Trigonal Mg4Pt2PdAu from first principles

This crystal was modelled from Mg4Pt2PdAg (R-3m) by replacing Ag by Au.

Our DFT code relaxed the cell in r2SCAN, with our DFT code's soft PAW datasets, plane waves to 500 eV, Gaussian smearing of 0.1 eV. A copy was also relaxed with PBEsol (our DFT code), the machine-learned potential PET-OMat-S and LDA (VASP).

Computing times, on virtual CPUs of a shared AMD EPYC server
Method | k-points | One run
r2SCAN (our DFT code) | 10×10×10 | 84 s on 1 CPU
r2SCAN (VASP) | 10×10×10 | not given
PBEsol (our DFT code) | 10×10×10 | 58 s on 1 CPU
LDA (VASP) | 10×10×10 | not given
r2SCAN+rVV10+SOC (our DFT code) | 10×10×10 | 77 s on 4 CPUs
HSE06 (our DFT code) | 8×8×8 | 56 s on 12 CPUs
HISS (our DFT code) | 8×8×8 | 66 s on 12 CPUs
PET-OMat-S | n/a | under 1 s on 1 CPU
One run is the wall time to compute the 8-atom cell from scratch, at fixed geometry with those k-points, plus any analysis of its bands, orbitals and charges, which differs between methods.

The density of states is a broadened average over interpolated bands, and can be 20% or more from the value at the Fermi level itself.

Method | Formation energy (eV/atom) | Volume per atom (Å³) | Density of states at E_F (states/eV per atom) | Highest phonon at Γ (cm⁻¹)
r2SCAN | −0.777 | 16.00 | 0.31 | n/a
PBEsol | −0.719 | 15.85 | 0.33 | 301
PET-OMat-S | −0.753 | 16.44 | n/a | 288
LDA | −0.764 | 15.40 | 0.32 | n/a

It has no band gap in r2SCAN. It has none in HSE06 or HISS either. The force field EAM disagrees on the volume per atom, giving 18.05 Å³.

At 0 K, r2SCAN finds almost no stiffness against one strain.

The crystal is trigonal, R-3m (No. 166, hexagonal axes), with a = 4.489 Å, c = 22.004 Å. Its sites are Mg 6c (0, 0, 0.1234), 6c (0, 0, 0.3735); Pd 3a (0, 0, 0); Au 3b (0, 0, 1/2); Pt 6c (0, 0, 0.2503).